Relaxed structures: PbCO3

Films of PbCO3 with (001) faces were cut to different thicknesses. Each has the bulk's composition, and bare surfaces. The in-plane lattice was held at the bulk's, and all atoms relaxed.

PbCO3 (Pnma), relaxed in PBE (VASP):
{"group": "Pnma", "cell": {"a": 6.283, "b": 5.237, "c": 8.567}, "sites": [["C", "4c", 0.0849, 0.75, 0.2621], ["O", "4c", 0.0929, 0.75, 0.414], ["O", "8d", 0.0873, 0.5348, 0.186], ["Pb", "4c", 0.2478, 0.75, 0.9171]]}

The (001) surface of PbCO3 (Pnma), 4.3 Å film, relaxed in PBE (VASP):
10
Lattice="6.2826 0 0 0 5.2368 0 0 0 15.8623" pbc="T T F"
O 5.25 1.309 6.089
Pb 4.515 3.928 6.642
C 5.788 1.309 7.247
O 6.031 0.162 7.853
O 6.031 2.456 7.853
O 2.889 0.162 8.01
O 2.889 2.456 8.01
C 2.647 1.309 8.615
Pb 1.373 3.928 9.22
O 2.108 1.309 9.774

The (001) surface of PbCO3 (Pnma), 8.6 Å film, relaxed in PBE (VASP):
20
Lattice="6.2826 0 0 0 5.2368 0 0 0 20.1456" pbc="T T F"
O 5.529 1.309 6.378
Pb 4.617 3.928 6.716
O 2.731 0.169 7.561
C 5.698 1.309 7.639
O 2.731 2.449 7.561
C 2.668 1.309 8.179
O 5.743 0.179 8.322
O 5.743 2.44 8.322
Pb 1.575 3.928 9.361
O 2.472 1.309 9.479
O 3.811 3.928 10.667
Pb 4.708 1.309 10.785
O 0.539 2.797 11.823
O 0.539 5.058 11.823
C 3.614 3.928 11.967
C 0.585 3.928 12.507
O 3.551 2.787 12.585
O 3.551 5.068 12.585
Pb 1.666 1.309 13.43
O 0.753 3.928 13.767

The (001) surface of PbCO3 (Pnma), 12.8 Å film, relaxed in PBE (VASP):
30
Lattice="6.2826 0 0 0 5.2368 0 0 0 24.429" pbc="T T F"
O 5.555 1.309 6.409
Pb 4.622 3.928 6.718
O 2.742 0.169 7.522
O 2.742 2.449 7.522
C 5.695 1.309 7.672
C 2.68 1.309 8.141
O 5.726 0.179 8.358
O 5.726 2.44 8.358
O 2.484 1.309 9.44
Pb 1.57 3.928 9.351
O 3.755 3.928 10.733
Pb 4.697 1.309 10.788
O 0.536 2.799 11.745
O 0.536 5.056 11.745
C 3.677 3.928 12.038
C 0.536 3.928 12.391
O 3.677 2.799 12.683
O 3.677 5.056 12.683
Pb 1.556 1.309 13.641
O 0.614 3.928 13.695
O 5.625 1.309 14.989
Pb 4.711 3.928 15.077
O 2.584 0.179 16.071
O 2.584 2.44 16.071
C 5.822 1.309 16.288
C 2.554 1.309 16.757
O 5.884 0.169 16.907
O 5.884 2.449 16.907
Pb 1.481 3.928 17.711
O 2.414 1.309 18.02

The (001) surface of PbCO3 (Pnma), 17.1 Å film, relaxed in PBE (VASP):
40
Lattice="6.2826 0 0 0 5.2368 0 0 0 28.7123" pbc="T T F"
O 5.576 1.309 6.423
Pb 4.631 3.928 6.721
O 2.755 0.169 7.51
O 2.755 2.449 7.51
C 5.703 1.309 7.687
C 2.693 1.309 8.129
O 5.726 0.179 8.374
O 5.726 2.439 8.374
O 2.496 1.309 9.428
Pb 1.578 3.928 9.353
Pb 4.711 1.309 10.783
O 3.753 3.928 10.758
O 0.538 2.8 11.714
O 0.538 5.056 11.714
C 3.685 3.928 12.062
C 0.533 3.928 12.362
O 3.691 2.799 12.709
O 3.691 5.056 12.709
Pb 1.57 1.309 13.635
O 0.604 3.928 13.665
O 5.679 1.309 15.047
Pb 4.712 3.928 15.078
O 2.592 0.181 16.003
O 2.592 2.437 16.003
C 5.75 1.309 16.351
C 2.598 1.309 16.65
O 5.745 0.181 16.998
O 5.745 2.437 16.998
Pb 1.571 3.928 17.929
O 2.53 1.309 17.954
O 3.786 3.928 19.284
Pb 4.705 1.309 19.359
O 0.556 2.797 20.338
O 0.556 5.058 20.338
C 3.59 3.928 20.584
C 0.58 3.928 21.026
O 3.528 2.788 21.202
O 3.528 5.068 21.202
Pb 1.652 1.309 21.991
O 0.707 3.928 22.289
